Relaxed structures: Cr2Al

In Cr2Al, one Cr atom in 18 was replaced by Zn, Ag or Au. All runs used one cell of 27 atoms, in which the atoms and the lattice relaxed.

Zn substituting for Cr in Cr2Al (I4/mmm), 1 in 18, relaxed in r2SCAN:
{"group": "I4mm", "cell": {"a": 8.778, "c": 8.705}, "sites": [["Al", "2a", 0, 0, 0.6668], ["Al", "8c", 0.1694, 0.1694, 0.1692], ["Al", "8d", 0, 0.3334, 0.6655], ["Cr", "2a", 0, 0, 0.3522], ["Cr", "8c", 0.1685, 0.1685, 0.4805], ["Cr", "8c", 0.1708, 0.1708, 0.8496], ["Cr", "8d", 0, 0.3308, 0.9802], ["Cr", "8d", 0, 0.3337, 0.3488], ["Zn", "2a", 0, 0, 0.0059]]}

Zn substituting for Cr in Cr2Al (I4/mmm), 1 in 18, relaxed in PBEsol:
{"group": "I4mm", "cell": {"a": 8.761, "c": 8.64}, "sites": [["Al", "2a", 0, 0, 0.6668], ["Al", "8c", 0.1693, 0.1693, 0.1692], ["Al", "8d", 0, 0.3335, 0.6654], ["Cr", "2a", 0, 0, 0.3529], ["Cr", "8c", 0.1687, 0.1687, 0.4808], ["Cr", "8c", 0.1708, 0.1708, 0.8493], ["Cr", "8d", 0, 0.3311, 0.9803], ["Cr", "8d", 0, 0.3338, 0.3488], ["Zn", "2a", 0, 0, 0.0051]]}

Zn substituting for Cr in Cr2Al (I4/mmm), 1 in 18, relaxed in r2SCAN+rVV10:
{"group": "I4mm", "cell": {"a": 8.762, "c": 8.682}, "sites": [["Al", "2a", 0, 0, 0.6668], ["Al", "8c", 0.1694, 0.1694, 0.1692], ["Al", "8d", 0, 0.3334, 0.6655], ["Cr", "2a", 0, 0, 0.3521], ["Cr", "8c", 0.1685, 0.1685, 0.4806], ["Cr", "8c", 0.1706, 0.1706, 0.8495], ["Cr", "8d", 0, 0.3307, 0.9804], ["Cr", "8d", 0, 0.3337, 0.3487], ["Zn", "2a", 0, 0, 0.0061]]}

Zn substituting for Cr in Cr2Al (I4/mmm), 1 in 18, relaxed in HSE06:
{"group": "I4mm", "cell": {"a": 8.706, "c": 8.761}, "sites": [["Al", "2a", 0, 0, 0.667], ["Al", "8c", 0.1703, 0.1703, 0.1699], ["Al", "8d", 0, 0.3331, 0.6656], ["Cr", "2a", 0, 0, 0.3496], ["Cr", "8c", 0.1688, 0.1688, 0.4784], ["Cr", "8c", 0.1717, 0.1717, 0.8518], ["Cr", "8d", 0, 0.3304, 0.9787], ["Cr", "8d", 0, 0.3334, 0.3497], ["Zn", "2a", 0, 0, 0.0072]]}

Ag substituting for Cr in Cr2Al (I4/mmm), 1 in 18, relaxed in r2SCAN:
{"group": "I4mm", "cell": {"a": 8.797, "c": 8.759}, "sites": [["Ag", "2a", 0, 0, 0.0163], ["Al", "2a", 0, 0, 0.666], ["Al", "8c", 0.1719, 0.1719, 0.17], ["Al", "8d", 0, 0.3331, 0.665], ["Cr", "2a", 0, 0, 0.3563], ["Cr", "8c", 0.1683, 0.1683, 0.4791], ["Cr", "8c", 0.1715, 0.1715, 0.8476], ["Cr", "8d", 0, 0.3323, 0.9798], ["Cr", "8d", 0, 0.3344, 0.3488]]}

Ag substituting for Cr in Cr2Al (I4/mmm), 1 in 18, relaxed in PBEsol:
{"group": "I4mm", "cell": {"a": 8.776, "c": 8.695}, "sites": [["Ag", "2a", 0, 0, 0.0151], ["Al", "2a", 0, 0, 0.6664], ["Al", "8c", 0.1716, 0.1716, 0.17], ["Al", "8d", 0, 0.3333, 0.665], ["Cr", "2a", 0, 0, 0.357], ["Cr", "8c", 0.1684, 0.1684, 0.4797], ["Cr", "8c", 0.1716, 0.1716, 0.8471], ["Cr", "8d", 0, 0.3323, 0.9799], ["Cr", "8d", 0, 0.3345, 0.3488]]}

Ag substituting for Cr in Cr2Al (I4/mmm), 1 in 18, relaxed in r2SCAN+rVV10:
{"group": "I4mm", "cell": {"a": 8.779, "c": 8.737}, "sites": [["Ag", "2a", 0, 0, 0.0162], ["Al", "2a", 0, 0, 0.6661], ["Al", "8c", 0.1719, 0.1719, 0.17], ["Al", "8d", 0, 0.3331, 0.665], ["Cr", "2a", 0, 0, 0.3562], ["Cr", "8c", 0.1683, 0.1683, 0.4793], ["Cr", "8c", 0.1713, 0.1713, 0.8475], ["Cr", "8d", 0, 0.3322, 0.98], ["Cr", "8d", 0, 0.3344, 0.3486]]}

Ag substituting for Cr in Cr2Al (I4/mmm), 1 in 18, relaxed in HSE06:
{"group": "I4mm", "cell": {"a": 8.725, "c": 8.806}, "sites": [["Ag", "2a", 0, 0, 0.0188], ["Al", "2a", 0, 0, 0.6662], ["Al", "8c", 0.1728, 0.1728, 0.1703], ["Al", "8d", 0, 0.3328, 0.6651], ["Cr", "2a", 0, 0, 0.3566], ["Cr", "8c", 0.1684, 0.1684, 0.4771], ["Cr", "8c", 0.1717, 0.1717, 0.8495], ["Cr", "8d", 0, 0.3323, 0.9783], ["Cr", "8d", 0, 0.3347, 0.3494]]}

Au substituting for Cr in Cr2Al (I4/mmm), 1 in 18, relaxed in r2SCAN:
{"group": "I4mm", "cell": {"a": 8.784, "c": 8.782}, "sites": [["Al", "2a", 0, 0, 0.6639], ["Al", "8c", 0.1725, 0.1725, 0.1706], ["Al", "8d", 0, 0.3332, 0.6651], ["Au", "2a", 0, 0, 0.0169], ["Cr", "2a", 0, 0, 0.3552], ["Cr", "8c", 0.1683, 0.1683, 0.4788], ["Cr", "8c", 0.1709, 0.1709, 0.8467], ["Cr", "8d", 0, 0.3318, 0.9806], ["Cr", "8d", 0, 0.3348, 0.3493]]}

Au substituting for Cr in Cr2Al (I4/mmm), 1 in 18, relaxed in PBEsol:
{"group": "I4mm", "cell": {"a": 8.763, "c": 8.723}, "sites": [["Al", "2a", 0, 0, 0.6642], ["Al", "8c", 0.1723, 0.1723, 0.1707], ["Al", "8d", 0, 0.3334, 0.665], ["Au", "2a", 0, 0, 0.0156], ["Cr", "2a", 0, 0, 0.3557], ["Cr", "8c", 0.1684, 0.1684, 0.4793], ["Cr", "8c", 0.171, 0.171, 0.8462], ["Cr", "8d", 0, 0.3318, 0.9807], ["Cr", "8d", 0, 0.3348, 0.3493]]}

Au substituting for Cr in Cr2Al (I4/mmm), 1 in 18, relaxed in r2SCAN+rVV10:
{"group": "I4mm", "cell": {"a": 8.766, "c": 8.761}, "sites": [["Al", "2a", 0, 0, 0.664], ["Al", "8c", 0.1726, 0.1726, 0.1706], ["Al", "8d", 0, 0.3332, 0.6651], ["Au", "2a", 0, 0, 0.0167], ["Cr", "2a", 0, 0, 0.355], ["Cr", "8c", 0.1683, 0.1683, 0.4789], ["Cr", "8c", 0.1708, 0.1708, 0.8466], ["Cr", "8d", 0, 0.3317, 0.9808], ["Cr", "8d", 0, 0.3347, 0.3492]]}

Au substituting for Cr in Cr2Al (I4/mmm), 1 in 18, relaxed in HSE06:
{"group": "I4mm", "cell": {"a": 8.714, "c": 8.823}, "sites": [["Al", "2a", 0, 0, 0.6642], ["Al", "8c", 0.1732, 0.1732, 0.1707], ["Al", "8d", 0, 0.3327, 0.6653], ["Au", "2a", 0, 0, 0.0188], ["Cr", "2a", 0, 0, 0.3552], ["Cr", "8c", 0.1684, 0.1684, 0.4766], ["Cr", "8c", 0.1713, 0.1713, 0.8486], ["Cr", "8d", 0, 0.332, 0.9792], ["Cr", "8d", 0, 0.3353, 0.3501]]}
